Relaxed structures: SrVO2H

In SrVO2H, one V atom in 8 was replaced by Mn or Ni. All runs used one cell of 40 atoms, in which the atoms and the lattice relaxed.

SrVO2H (P4/mmm), spin-polarized, relaxed in r2SCAN:
{"group": "P4/mmm", "cell": {"a": 3.946, "c": 3.651}, "sites": [["H", "1c", 0.5, 0.5, 0], ["O", "2e", 0, 0.5, 0.5], ["Sr", "1a", 0, 0, 0], ["V", "1d", 0.5, 0.5, 0.5]]}

Mn substituting for V in SrVO2H (P4/mmm), 1 in 8, spin-polarized, relaxed in r2SCAN:
{"group": "I4/mmm", "cell": {"a": 7.876, "c": 14.667}, "sites": [["H", "4e", 0, 0, 0.1294], ["H", "4e", 0, 0, 0.3765], ["H", "8g", 0, 0.5, 0.1249], ["Mn", "2a", 0, 0, 0], ["O", "8i", 0, 0.2484, 0], ["O", "8j", 0, 0.2539, 0.5], ["O", "16n", 0, 0.2503, 0.2513], ["Sr", "16m", 0.2484, 0.2484, 0.1244], ["V", "2b", 0, 0, 0.5], ["V", "4c", 0, 0.5, 0], ["V", "4d", 0, 0.5, 0.25], ["V", "4e", 0, 0, 0.2505]]}

Mn substituting for V in SrVO2H (P4/mmm), 1 in 8, spin-polarized, relaxed in PBEsol (doubtful):
{"group": "I4/mmm", "cell": {"a": 7.723, "c": 14.567}, "sites": [["H", "4e", 0, 0, 0.124], ["H", "4e", 0, 0, 0.3729], ["H", "8g", 0, 0.5, 0.1251], ["Mn", "2b", 0, 0, 0.5], ["O", "8i", 0, 0.2493, 0], ["O", "8j", 0, 0.248, 0.5], ["O", "16n", 0, 0.2498, 0.2496], ["Sr", "16m", 0.2497, 0.2497, 0.376], ["V", "2a", 0, 0, 0], ["V", "4c", 0, 0.5, 0], ["V", "4d", 0, 0.5, 0.25], ["V", "4e", 0, 0, 0.2503]]}

Ni substituting for V in SrVO2H (P4/mmm), 1 in 8, spin-polarized, relaxed in r2SCAN:
{"group": "I4/mmm", "cell": {"a": 7.877, "c": 14.549}, "sites": [["H", "4e", 0, 0, 0.1245], ["H", "4e", 0, 0, 0.3775], ["H", "8g", 0, 0.5, 0.1254], ["Ni", "2b", 0, 0, 0.5], ["O", "8i", 0, 0.2478, 0], ["O", "8j", 0, 0.2562, 0.5], ["O", "16n", 0, 0.25, 0.2499], ["Sr", "16m", 0.2459, 0.2459, 0.3772], ["V", "2a", 0, 0, 0], ["V", "4c", 0, 0.5, 0], ["V", "4d", 0, 0.5, 0.25], ["V", "4e", 0, 0, 0.2503]]}

Ni substituting for V in SrVO2H (P4/mmm), 1 in 8, spin-polarized, relaxed in PBEsol (doubtful):
{"group": "I4/mmm", "cell": {"a": 7.73, "c": 14.64}, "sites": [["H", "4e", 0, 0, 0.1231], ["H", "4e", 0, 0, 0.3725], ["H", "8g", 0, 0.5, 0.1251], ["Ni", "2b", 0, 0, 0.5], ["O", "8i", 0, 0.2479, 0], ["O", "8j", 0, 0.2603, 0.5], ["O", "16n", 0, 0.2498, 0.2496], ["Sr", "16m", 0.2477, 0.2477, 0.3768], ["V", "2a", 0, 0, 0], ["V", "4c", 0, 0.5, 0], ["V", "4d", 0, 0.5, 0.25], ["V", "4e", 0, 0, 0.2499]]}
